Relaxed structures: SnGeS2

Biaxial strain was applied to SnGeS2 in the (001) plane. Positive strain is tensile. Indices refer to the conventional cell of the ordered crystal (Cm). On the cubic axes of the simpler crystal in which Ge and Sn aren't told apart, (001) is of the type {111}. The atoms and the rest of the lattice relaxed, so that the only stress is the imposed one.

SnGeS2 (Cm), -1.5% biaxial strain in the (001) plane, relaxed in LDA (VASP) (doubtful):
{"group": "Cm", "cell": {"a": 6.662, "b": 3.814, "c": 6.836, "beta": 108.62}, "sites": [["Ge", "2a", 0.4917, 0, 0.496], ["S", "2a", 0.2218, 0, 0.7237], ["S", "2a", 0.2352, 0.5, 0.2628], ["Sn", "2a", 0.4883, 0.5, 0.9965]]}

SnGeS2 (Cm), -1.5% biaxial strain in the (001) plane, relaxed in r2SCAN (VASP) (doubtful: it relaxed to a cell whose proportions differ from the given one's by over 8%):
{"group": "Cm", "cell": {"a": 7.278, "b": 3.843, "c": 6.854, "beta": 107.08}, "sites": [["Ge", "2a", 0.0232, 0.5, 0.5058], ["S", "2a", 0.2015, 0, 0.7184], ["S", "2a", 0.2106, 0.5, 0.2489], ["Sn", "2a", 0.0017, 0, 0.0059]]}

SnGeS2 (Cm), -0.75% biaxial strain in the (001) plane, relaxed in LDA (VASP) (doubtful):
{"group": "Cm", "cell": {"a": 6.713, "b": 3.843, "c": 6.792, "beta": 108.93}, "sites": [["Ge", "2a", 0.494, 0, 0.4965], ["S", "2a", 0.2203, 0, 0.7236], ["S", "2a", 0.2335, 0.5, 0.2623], ["Sn", "2a", 0.4892, 0.5, 0.9966]]}

SnGeS2 (Cm), -0.75% biaxial strain in the (001) plane, relaxed in r2SCAN (VASP) (doubtful: it relaxed to a cell whose proportions differ from the given one's by over 8%):
{"group": "Cm", "cell": {"a": 7.334, "b": 3.872, "c": 6.808, "beta": 107.45}, "sites": [["Ge", "2a", 0.0243, 0.5, 0.5047], ["S", "2a", 0.2008, 0, 0.7199], ["S", "2a", 0.2097, 0.5, 0.2499], ["Sn", "2a", 0.0022, 0, 0.0045]]}

SnGeS2 (Cm), +0.75% biaxial strain in the (001) plane, relaxed in LDA (VASP) (doubtful):
{"group": "Cm", "cell": {"a": 6.814, "b": 3.901, "c": 6.724, "beta": 109.45}, "sites": [["Ge", "2a", 0.0004, 0.5, 0.4957], ["S", "2a", 0.2162, 0, 0.7254], ["S", "2a", 0.2288, 0.5, 0.2623], ["Sn", "2a", 0.4916, 0.5, 0.9957]]}

SnGeS2 (Cm), +0.75% biaxial strain in the (001) plane, relaxed in r2SCAN (VASP) (doubtful: it relaxed to a cell whose proportions differ from the given one's by over 8%):
{"group": "Cm", "cell": {"a": 7.444, "b": 3.931, "c": 6.732, "beta": 108.1}, "sites": [["Ge", "2a", 0.0265, 0.5, 0.5032], ["S", "2a", 0.1995, 0, 0.7221], ["S", "2a", 0.2078, 0.5, 0.2512], ["Sn", "2a", 0.0032, 0, 0.0025]]}

SnGeS2 (Cm), +1.5% biaxial strain in the (001) plane, relaxed in LDA (VASP) (doubtful):
{"group": "Cm", "cell": {"a": 6.865, "b": 3.931, "c": 6.688, "beta": 109.72}, "sites": [["Ge", "2a", 0.0029, 0.5, 0.4955], ["S", "2a", 0.2146, 0, 0.726], ["S", "2a", 0.227, 0.5, 0.2619], ["Sn", "2a", 0.4926, 0.5, 0.9955]]}

SnGeS2 (Cm), +1.5% biaxial strain in the (001) plane, relaxed in r2SCAN (VASP) (doubtful: it relaxed to a cell whose proportions differ from the given one's by over 8%):
{"group": "Cm", "cell": {"a": 7.5, "b": 3.96, "c": 6.695, "beta": 108.4}, "sites": [["Ge", "2a", 0.0274, 0.5, 0.5029], ["S", "2a", 0.1989, 0, 0.7227], ["S", "2a", 0.2068, 0.5, 0.2514], ["Sn", "2a", 0.0038, 0, 0.0019]]}

SnGeS2 (Cm), +1.5% biaxial strain in the (001) plane, other dimensions held, relaxed in LDA (VASP) (doubtful):
{"group": "Cm", "cell": {"a": 6.865, "b": 3.931, "c": 6.768, "beta": 109.45}, "sites": [["Ge", "2a", 0.0046, 0.5, 0.4964], ["S", "2a", 0.2133, 0, 0.7252], ["S", "2a", 0.2255, 0.5, 0.2611], ["Sn", "2a", 0.4935, 0.5, 0.9963]]}

SnGeS2 (Cm), +1.5% biaxial strain in the (001) plane, other dimensions held, relaxed in r2SCAN (VASP) (doubtful: it relaxed to a cell whose proportions differ from the given one's by over 8%):
{"group": "Cm", "cell": {"a": 7.5, "b": 3.96, "c": 6.78, "beta": 108.09}, "sites": [["Ge", "2a", 0.0285, 0.5, 0.504], ["S", "2a", 0.1983, 0, 0.7217], ["S", "2a", 0.2056, 0.5, 0.2504], ["Sn", "2a", 0.0046, 0, 0.0029]]}
